Al7P4SbAs2 (P1)

Al7P4SbAs2 was modelled from Al7P4Sb3 (R3; itself made from AlP by substitution) by replacing 66.7% of the Sb by As in an ordered pattern.

Method
VASP relaxed the cell in r2SCAN, with PBE PAW potentials (Al, P, As, Sb), a 450 eV cutoff, Gaussian smearing of 0.02 eV. That geometry also served for the hybrid HSE06 (VASP). A copy was also relaxed with PBEsol (VASP).

Computing times, on virtual CPUs of a shared Intel Xeon server
Method | k-points | One run
r2SCAN (VASP) | 4×4×4 | 4.7 min on 2 CPUs
PBEsol (VASP) | 4×4×4 | 1.9 min on 1 CPU
HSE06 (VASP) | 2×2×2 | 2.3 min on 2 CPUs
RS-DDH (VASP) | 2×2×2 | 2.5 min on 2 CPUs
One run is the wall time to compute the 14-atom cell from scratch, at fixed geometry with those k-points, plus any analysis of its bands, orbitals and charges, which differs between methods. One run of RS-DDH (VASP) leaves out the run for its permittivity.

Spin-orbit coupling is left out of the properties listed below, though the crystal holds Sb. The formation energy's elemental references include orthorhombic P.

Structure
The crystal is triclinic (P1). Its primitive cell in POSCAR format:
Al7P4SbAs2
1.0
1.1452 -4.2991 5.2637
-6.8881 0.0011 -0.0003
1.1447 -4.2961 -5.2611
Al P As Sb
7 4 2 1
Direct
0.9949 0.9959 0.9981
0.7181 0.429 0.8625
0.426 0.8688 0.7407
0.1453 0.2738 0.5633
0.8863 0.7177 0.4313
0.5677 0.1651 0.274
0.2619 0.5505 0.1304
0.962 0.6783 0.1027
0.6839 0.1146 0.9682
0.1112 0.9681 0.6872
0.2393 0.2415 0.2423
0.3901 0.5292 0.8191
0.8284 0.3953 0.5373
0.535 0.8221 0.393

Properties
Property | r2SCAN | HSE06 | PBEsol
Band gap (eV) | 1.69 | 2.03 | 1.25
Formation energy (eV/atom) | −0.620 | n/a | −0.449
Volume per atom (Å³) | 22.25 | n/a | 22.22
Mean static permittivity | n/a | n/a | 11.5

In r2SCAN the gap is indirect; the valence edge is mainly P p, As p and Sb p.

Stability
At 0 K, PBEsol finds no imaginary vibration at the zone centre. Its r2SCAN energy of mixing from Al7P4Sb3 and Al7P4As3 in the R3 structure is +6 meV/atom.